Relaxed structures: GaGeSb

In GaGeSb, every Ga atom was replaced by Al, Zn or Sn. Each began in the structure of GaGeSb, and the atoms and the lattice relaxed within its symmetry.

GaGeSb (P-3m1), relaxed in vdW-DF2 (VASP):
{"group": "P-3m1", "cell": {"a": 4.452, "c": 10.904}, "sites": [["Ga", "2c", 0, 0, 0.1178], ["Ge", "2d", "1/3", "2/3", 0.4647], ["Sb", "2d", "1/3", "2/3", 0.2105]]}

AlGeSb (P-3m1), relaxed in PBEsol (GPAW):
{"group": "P-3m1", "cell": {"a": 4.249, "c": 10.553}, "sites": [["Al", "2c", 0, 0, 0.1223], ["Ge", "2d", "1/3", "2/3", 0.4659], ["Sb", "2d", "1/3", "2/3", 0.2156]]}

AlGeSb (P-3m1), relaxed in vdW-DF2 (VASP):
{"group": "P-3m1", "cell": {"a": 4.433, "c": 10.912}, "sites": [["Al", "2c", 0, 0, 0.1203], ["Ge", "2d", "1/3", "2/3", 0.4644], ["Sb", "2d", "1/3", "2/3", 0.2104]]}

ZnGeSb (P-3m1), unstable to distortion according to a learned potential, relaxed in PBEsol (GPAW):
{"group": "P-3m1", "cell": {"a": 4.37, "c": 9.387}, "sites": [["Ge", "2d", "1/3", "2/3", 0.4629], ["Sb", "2d", "1/3", "2/3", 0.1803], ["Zn", "2c", 0, 0, 0.1501]]}

ZnGeSb (P-3m1), unstable to distortion according to a learned potential, relaxed in vdW-DF2 (VASP):
{"group": "P-3m1", "cell": {"a": 4.602, "c": 10.22}, "sites": [["Ge", "2d", "1/3", "2/3", 0.4633], ["Sb", "2d", "1/3", "2/3", 0.1918], ["Zn", "2c", 0, 0, 0.1635]]}

SnGeSb (P-3m1), relaxed in PBEsol (GPAW):
{"group": "P-3m1", "cell": {"a": 4.226, "c": 12.865}, "sites": [["Ge", "2d", "1/3", "2/3", 0.472], ["Sb", "2d", "1/3", "2/3", 0.2664], ["Sn", "2c", 0, 0, 0.152]]}

SnGeSb (P-3m1), relaxed in vdW-DF2 (VASP):
{"group": "P-3m1", "cell": {"a": 4.508, "c": 13.292}, "sites": [["Ge", "2d", "1/3", "2/3", 0.473], ["Sb", "2d", "1/3", "2/3", 0.2638], ["Sn", "2c", 0, 0, 0.1531]]}

AlGeSb (P-3m1), held on the lattice of GaGeSb, relaxed in r2SCAN (VASP):
{"group": "P-3m1", "cell": {"a": 4.237, "c": 10.429}, "sites": [["Al", "2c", 0, 0, 0.1223], ["Ge", "2d", "1/3", "2/3", 0.4664], ["Sb", "2d", "1/3", "2/3", 0.2145]]}

AlGeSb (P-3m1), held on the lattice of GaGeSb, relaxed in PBEsol (GPAW):
{"group": "P-3m1", "cell": {"a": 4.227, "c": 10.412}, "sites": [["Al", "2c", 0, 0, 0.1225], ["Ge", "2d", "1/3", "2/3", 0.4666], ["Sb", "2d", "1/3", "2/3", 0.215]]}

AlGeSb (P-3m1), held on the lattice of GaGeSb, relaxed in vdW-DF2 (VASP):
{"group": "P-3m1", "cell": {"a": 4.451, "c": 10.905}, "sites": [["Al", "2c", 0, 0, 0.1205], ["Ge", "2d", "1/3", "2/3", 0.4646], ["Sb", "2d", "1/3", "2/3", 0.2101]]}
